Relaxed structures: ScZrN

In ScZrN, every Zr atom was replaced by Ti or Hf. Each began in the structure of ScZrN, and the atoms and the lattice relaxed within its symmetry.

ScZrN (P-6m2), relaxed in LDA (VASP):
{"group": "P-6m2", "cell": {"a": 3.136, "c": 10.628}, "sites": [["N", "2i", "2/3", "1/3", 0.1312], ["Sc", "2g", 0, 0, 0.2394], ["Zr", "1c", "1/3", "2/3", 0], ["Zr", "1d", "1/3", "2/3", 0.5]]}

ScZrN (P-6m2), relaxed in r2SCAN+D3(BJ)-ATM (our DFT code):
{"group": "P-6m2", "cell": {"a": 3.178, "c": 10.805}, "sites": [["N", "2i", "2/3", "1/3", 0.1309], ["Sc", "2g", 0, 0, 0.2381], ["Zr", "1c", "1/3", "2/3", 0], ["Zr", "1d", "1/3", "2/3", 0.5]]}

ScZrN (P-6m2), relaxed in MS1 (VASP):
{"group": "P-6m2", "cell": {"a": 3.199, "c": 10.847}, "sites": [["N", "2i", "2/3", "1/3", 0.1297], ["Sc", "2g", 0, 0, 0.2393], ["Zr", "1c", "1/3", "2/3", 0], ["Zr", "1d", "1/3", "2/3", 0.5]]}

ScZrN (P-6m2), relaxed in HSE06 (our DFT code):
{"group": "P-6m2", "cell": {"a": 3.18, "c": 10.829}, "sites": [["N", "2i", "2/3", "1/3", 0.1304], ["Sc", "2g", 0, 0, 0.2362], ["Zr", "1c", "1/3", "2/3", 0], ["Zr", "1d", "1/3", "2/3", 0.5]]}

ScZrN (P-6m2), relaxed in HISS+SOC (our DFT code):
{"group": "P-6m2", "cell": {"a": 3.179, "c": 10.835}, "sites": [["N", "2i", "2/3", "1/3", 0.1304], ["Sc", "2g", 0, 0, 0.2358], ["Zr", "1c", "1/3", "2/3", 0], ["Zr", "1d", "1/3", "2/3", 0.5]]}

ScTiN (P-6m2), relaxed in PBEsol (our DFT code):
{"group": "P-6m2", "cell": {"a": 3.036, "c": 10.179}, "sites": [["N", "2i", "2/3", "1/3", 0.1238], ["Sc", "2g", 0, 0, 0.2425], ["Ti", "1c", "1/3", "2/3", 0], ["Ti", "1d", "1/3", "2/3", 0.5]]}

ScTiN (P-6m2), relaxed in LDA (VASP):
{"group": "P-6m2", "cell": {"a": 3.009, "c": 10.076}, "sites": [["N", "2i", "2/3", "1/3", 0.124], ["Sc", "2g", 0, 0, 0.2439], ["Ti", "1c", "1/3", "2/3", 0], ["Ti", "1d", "1/3", "2/3", 0.5]]}

ScTiN (P-6m2), relaxed in r2SCAN+D3(BJ)-ATM (our DFT code):
{"group": "P-6m2", "cell": {"a": 3.05, "c": 10.233}, "sites": [["N", "2i", "2/3", "1/3", 0.1244], ["Sc", "2g", 0, 0, 0.2433], ["Ti", "1c", "1/3", "2/3", 0], ["Ti", "1d", "1/3", "2/3", 0.5]]}

ScTiN (P-6m2), relaxed in MS1 (VASP):
{"group": "P-6m2", "cell": {"a": 3.078, "c": 10.293}, "sites": [["N", "2i", "2/3", "1/3", 0.124], ["Sc", "2g", 0, 0, 0.2447], ["Ti", "1c", "1/3", "2/3", 0], ["Ti", "1d", "1/3", "2/3", 0.5]]}

ScTiN (P-6m2), relaxed in HSE06 (our DFT code):
{"group": "P-6m2", "cell": {"a": 3.052, "c": 10.235}, "sites": [["N", "2i", "2/3", "1/3", 0.1239], ["Sc", "2g", 0, 0, 0.2418], ["Ti", "1c", "1/3", "2/3", 0], ["Ti", "1d", "1/3", "2/3", 0.5]]}

ScTiN (P-6m2), relaxed in HISS+SOC (our DFT code):
{"group": "P-6m2", "cell": {"a": 3.046, "c": 10.218}, "sites": [["N", "2i", "2/3", "1/3", 0.1239], ["Sc", "2g", 0, 0, 0.2423], ["Ti", "1c", "1/3", "2/3", 0], ["Ti", "1d", "1/3", "2/3", 0.5]]}

ScHfN (P-6m2), relaxed in LDA (VASP):
{"group": "P-6m2", "cell": {"a": 3.109, "c": 10.488}, "sites": [["Hf", "1c", "1/3", "2/3", 0], ["Hf", "1d", "1/3", "2/3", 0.5], ["N", "2i", "2/3", "1/3", 0.1289], ["Sc", "2g", 0, 0, 0.2422]]}

ScHfN (P-6m2), relaxed in r2SCAN+D3(BJ)-ATM (our DFT code):
{"group": "P-6m2", "cell": {"a": 3.154, "c": 10.654}, "sites": [["Hf", "1c", "1/3", "2/3", 0], ["Hf", "1d", "1/3", "2/3", 0.5], ["N", "2i", "2/3", "1/3", 0.1289], ["Sc", "2g", 0, 0, 0.2416]]}

ScHfN (P-6m2), relaxed in MS1 (VASP):
{"group": "P-6m2", "cell": {"a": 3.162, "c": 10.696}, "sites": [["Hf", "1c", "1/3", "2/3", 0], ["Hf", "1d", "1/3", "2/3", 0.5], ["N", "2i", "2/3", "1/3", 0.1273], ["Sc", "2g", 0, 0, 0.2422]]}

ScHfN (P-6m2), relaxed in HSE06 (our DFT code):
{"group": "P-6m2", "cell": {"a": 3.166, "c": 10.69}, "sites": [["Hf", "1c", "1/3", "2/3", 0], ["Hf", "1d", "1/3", "2/3", 0.5], ["N", "2i", "2/3", "1/3", 0.1289], ["Sc", "2g", 0, 0, 0.2397]]}

ScHfN (P-6m2), relaxed in HISS+SOC (our DFT code):
{"group": "P-6m2", "cell": {"a": 3.162, "c": 10.662}, "sites": [["Hf", "1c", "1/3", "2/3", 0], ["Hf", "1d", "1/3", "2/3", 0.5], ["N", "2i", "2/3", "1/3", 0.1288], ["Sc", "2g", 0, 0, 0.2403]]}

ScTiN (P-6m2), held on the lattice of ScZrN, relaxed in r2SCAN (our DFT code):
{"group": "P-6m2", "cell": {"a": 3.188, "c": 10.848}, "sites": [["N", "2i", "2/3", "1/3", 0.1213], ["Sc", "2g", 0, 0, 0.2291], ["Ti", "1c", "1/3", "2/3", 0], ["Ti", "1d", "1/3", "2/3", 0.5]]}

ScTiN (P-6m2), held on the lattice of ScZrN, relaxed in PBEsol (our DFT code):
{"group": "P-6m2", "cell": {"a": 3.159, "c": 10.722}, "sites": [["N", "2i", "2/3", "1/3", 0.1204], ["Sc", "2g", 0, 0, 0.2293], ["Ti", "1c", "1/3", "2/3", 0], ["Ti", "1d", "1/3", "2/3", 0.5]]}

ScTiN (P-6m2), held on the lattice of ScZrN, relaxed in LDA (VASP):
{"group": "P-6m2", "cell": {"a": 3.136, "c": 10.628}, "sites": [["N", "2i", "2/3", "1/3", 0.1203], ["Sc", "2g", 0, 0, 0.2299], ["Ti", "1c", "1/3", "2/3", 0], ["Ti", "1d", "1/3", "2/3", 0.5]]}

ScTiN (P-6m2), held on the lattice of ScZrN, relaxed in r2SCAN+D3(BJ)-ATM (our DFT code):
{"group": "P-6m2", "cell": {"a": 3.178, "c": 10.805}, "sites": [["N", "2i", "2/3", "1/3", 0.1214], ["Sc", "2g", 0, 0, 0.2302], ["Ti", "1c", "1/3", "2/3", 0], ["Ti", "1d", "1/3", "2/3", 0.5]]}

ScTiN (P-6m2), held on the lattice of ScZrN, relaxed in MS1 (VASP):
{"group": "P-6m2", "cell": {"a": 3.199, "c": 10.847}, "sites": [["N", "2i", "2/3", "1/3", 0.121], ["Sc", "2g", 0, 0, 0.2319], ["Ti", "1c", "1/3", "2/3", 0], ["Ti", "1d", "1/3", "2/3", 0.5]]}

ScTiN (P-6m2), held on the lattice of ScZrN, relaxed in HSE06 (our DFT code):
{"group": "P-6m2", "cell": {"a": 3.18, "c": 10.828}, "sites": [["N", "2i", "2/3", "1/3", 0.1208], ["Sc", "2g", 0, 0, 0.2282], ["Ti", "1c", "1/3", "2/3", 0], ["Ti", "1d", "1/3", "2/3", 0.5]]}

ScTiN (P-6m2), held on the lattice of ScZrN, relaxed in HISS+SOC (our DFT code):
{"group": "P-6m2", "cell": {"a": 3.179, "c": 10.833}, "sites": [["N", "2i", "2/3", "1/3", 0.1211], ["Sc", "2g", 0, 0, 0.2284], ["Ti", "1c", "1/3", "2/3", 0], ["Ti", "1d", "1/3", "2/3", 0.5]]}
